Sr2WTeO8 (I-4)

Sr2WTeO8 was modelled from BaWO4 (I41/a) by replacing 50% of the W by Te in an ordered pattern, then replacing Ba by Sr.

The geometry is from r2SCAN (VASP, 520 eV cutoff) under symmetry constraints. Single-point runs followed with the hybrid HSE06@PBE (GPAW). Values from PBEsol (GPAW) and the machine-learned potential SevenNet-0 follow a separate relaxation.

Computing times, on virtual CPUs of a shared server
Method | k-points | One run
r2SCAN (VASP) | 5×5×5 | not given
r2SCAN (GPAW) | 5×5×5 | 15 min on 6 CPUs
PBEsol (GPAW) | 5×5×5 | 3.4 min on 4 CPUs
LAK (VASP) | 5×5×5 | not given
HSE06@PBE (GPAW) | 3×3×3 | 3.8 min on 4 CPUs
SevenNet-0 | n/a | under 1 s on 1 CPU
One run is the wall time to compute the 12-atom cell from scratch, at fixed geometry with those k-points, plus any analysis of its bands, orbitals and charges, which differs between methods.

Spin-orbit coupling is left out of the properties listed below, though the crystal holds Te and W.

data_Sr2WTeO8
_symmetry_space_group_name_H-M 'I-4'
_symmetry_Int_Tables_number 82
_cell_length_a 5.459
_cell_length_b 5.459
_cell_length_c 11.915
_cell_angle_alpha 90
_cell_angle_beta 90
_cell_angle_gamma 90
loop_
_atom_site_label
_atom_site_fract_x
_atom_site_fract_y
_atom_site_fract_z
O1 0.2345 0.1446 0.0826
O2 0.1499 0.2632 0.3335
Sr1 0.5 0 0.25
Sr2 0 0 0.5
Te1 0 0.5 0.25
W1 0 0 0

Sr has 8 O at 2.58 to 2.61 Å; Te has 4 O at 1.83 Å; W has 4 O at 1.80 Å.

Property | Method and value
Band gap (eV) | r2SCAN gives 3.74, HSE06@PBE gives 4.89, PBEsol gives 3.05
Formation energy (eV/atom) | r2SCAN gives −2.431, PBEsol gives −2.271
Volume per atom (Å³) | r2SCAN gives 14.80, PBEsol gives 14.49, SevenNet-0 gives 15.45
Bulk modulus (GPa) | SevenNet-0 gives 62
Harmonic-mean electron mass (m_e) | r2SCAN gives 1.021, PBEsol gives 0.974

In r2SCAN the gap is direct; the valence edge is mainly O p; the conduction edge is mainly O p and Te s.

At 0 K, SevenNet-0 finds no imaginary vibration in a supercell of 48 atoms.